Relaxed structures: GaAl2N2As

One point defect at a time was put into GaAl2N2As: Al vacancy (next to 1 N); As vacancy (site 1 of 2). The perfect cell has 24 atoms. Its lattice was held, and the atoms relaxed.

A neutral Al vacancy (next to 1 N) in GaAl2N2As (P1), 24-atom cell, relaxed in r2SCAN:
23
Lattice="-0.0312 3.3927 -5.5675 0.0314 3.3926 5.5674 9.0507 -1.6961 0.0511" pbc="T T T"
N 1.78 3.396 -4.889
Al 5.048 1.69 -2.937
Al 1.717 3.427 -2.922
N 1.093 1.685 -2.151
As 3.953 3.792 -2.1
N 0.971 5.102 -2.143
As 7.157 1.678 -1.935
Al 1 1.699 -0.07
Al 0.983 5.088 -0.083
Ga 4.015 0.02 0.304
Ga 4.017 3.372 0.299
Ga 7.136 5.089 0.282
Ga 6.974 1.702 0.458
N 4.971 1.697 0.552
N 1.809 3.391 0.68
N 8.204 -0.007 0.756
N 8.208 3.403 0.766
N 5.064 5.086 0.808
Al 8.39 0.065 2.627
Al 8.463 3.33 2.634
Al 1.774 3.357 2.652
As 6.838 1.726 3.439
As 4.003 2.978 3.471

A neutral Al vacancy (next to 1 N) in GaAl2N2As (P1), 24-atom cell, relaxed in PBEsol:
23
Lattice="-0.0413 3.37 -5.5785 0.0411 3.3701 5.5786 9.0767 -1.6853 0.067" pbc="T T T"
N 1.782 3.372 -4.898
Al 5.059 1.682 -2.938
Al 1.714 3.4 -2.926
N 1.094 1.671 -2.147
As 3.964 3.767 -2.098
N 0.976 5.07 -2.139
As 7.171 1.662 -1.919
Al 1.007 1.687 -0.075
Al 0.993 5.054 -0.087
Ga 4.022 0.02 0.32
Ga 4.025 3.351 0.313
Ga 7.157 5.055 0.292
Ga 6.998 1.691 0.483
N 4.992 1.686 0.584
N 1.824 3.369 0.681
N 8.229 -0.004 0.766
N 8.232 3.377 0.773
N 5.082 5.053 0.808
Al 8.425 0.081 2.646
Al 1.795 3.337 2.658
Al 8.496 3.288 2.651
As 6.792 1.714 3.448
As 4.033 2.959 3.487

A neutral As vacancy (site 1 of 2) in GaAl2N2As (P1), 24-atom cell, relaxed in r2SCAN:
23
Lattice="-0.0312 3.3927 -5.5675 0.0314 3.3926 5.5674 9.0507 -1.6961 0.0511" pbc="T T T"
N 1.774 3.408 -4.873
Al 5.005 1.697 -2.983
Al 1.587 3.416 -2.922
N 0.94 1.65 -2.169
N 0.893 5.143 -2.164
As 7.143 1.696 -2.099
As 3.844 3.482 -2.004
Al 0.975 1.688 -0.097
Al 0.977 5.103 -0.099
Ga 7.067 5.088 0.017
Ga 7.139 1.698 0.27
Ga 3.992 0.034 0.399
Ga 3.995 3.358 0.377
N 8.194 0.007 0.668
N 1.838 3.379 0.676
N 8.205 3.385 0.673
N 4.966 5.086 0.763
N 5.158 1.697 0.924
Al 8.282 0.215 2.56
Al 8.311 3.189 2.56
Al 1.713 3.376 2.638
Al 5.564 1.682 2.799
As 3.933 3.292 3.587

A neutral As vacancy (site 1 of 2) in GaAl2N2As (P1), 24-atom cell, relaxed in PBEsol:
23
Lattice="-0.0413 3.37 -5.5785 0.0411 3.3701 5.5786 9.0767 -1.6853 0.067" pbc="T T T"
N 1.773 3.384 -4.883
Al 5.004 1.688 -2.99
Al 1.567 3.391 -2.928
N 0.937 1.642 -2.165
N 0.886 5.106 -2.159
As 7.148 1.683 -2.099
As 3.832 3.478 -1.999
Al 0.983 1.679 -0.099
Al 0.985 5.065 -0.101
Ga 7.099 5.053 0.057
Ga 7.154 1.686 0.268
Ga 4.005 0.042 0.416
Ga 4.015 3.328 0.39
N 8.215 0.007 0.681
N 1.849 3.357 0.677
N 8.224 3.362 0.686
N 5.003 5.053 0.755
N 5.181 1.686 0.937
Al 8.308 0.232 2.584
Al 8.337 3.147 2.583
Al 1.719 3.354 2.64
Al 5.618 1.668 2.819
As 3.94 3.251 3.606
